Trigonal TiZrNbN2 from first principles

This crystal was built from HfZrNbN2 (R3m; itself made from Hf3N2 by substitution) by replacing Hf by Ti.

Method
The geometry is from r2SCAN (VASP, 520 eV cutoff) under symmetry constraints. Single-point runs followed with RPA@r2SCAN (VASP). Values from PBEsol (VASP) and the machine-learned potential PET-OMat-S follow a separate relaxation.

Computing times, on virtual CPUs of a shared AMD EPYC server
Method | k-points | One run
r2SCAN (VASP) | 12×12×12 | 5.8 min on 2 CPUs
PBEsol (VASP) | 12×12×12 | 4.6 min on 1 CPU
RPA@r2SCAN (VASP) | n/a | 74 min on 16 CPUs
PET-OMat-S | n/a | under 1 s on 1 CPU
One run is the wall time to compute the 5-atom cell from scratch, at fixed geometry with those k-points, plus any analysis of its bands, orbitals and charges, which differs between methods. The RPA's time for a cell covers about twenty starts of its program, on the primitive cell and several k-meshes, which count as one run.

The RPA's numerical error is about 5 meV per atom in a crystal with a clear gap and 15 in one without, or at times three times that, so it doesn't resolve smaller differences. The density of states is a broadened average over interpolated bands, and can be 20% or more from the value at the Fermi level itself.

Structure
data_TiZrNbN2
_symmetry_space_group_name_H-M 'R3m'
_symmetry_Int_Tables_number 160
_cell_length_a 3.116
_cell_length_b 3.116
_cell_length_c 22.615
_cell_angle_alpha 90
_cell_angle_beta 90
_cell_angle_gamma 120
loop_
_atom_site_label
_atom_site_fract_x
_atom_site_fract_y
_atom_site_fract_z
N1 0 0 0.605
N2 0 0 0.3932
Zr1 0 0 0.9991
Nb1 0 0 0.7816
Ti1 0 0 0.2211

Properties
Property | r2SCAN | PBEsol | RPA@r2SCAN | PET-OMat-S
Formation energy (eV/atom) | −1.504 | −1.490 | −1.368 | −1.351
Volume per atom (Å³) | 12.68 | 12.41 | n/a | 12.85
Bulk modulus (GPa) | n/a | n/a | n/a | 213
Density of states at E_F (states/eV per atom) | 0.39 | 0.42 | n/a | n/a

It has no band gap in r2SCAN, and the states at the Fermi level are mainly Ti d and Nb d.

Stability
At 0 K, PET-OMat-S finds no imaginary vibration in a supercell of 80 atoms.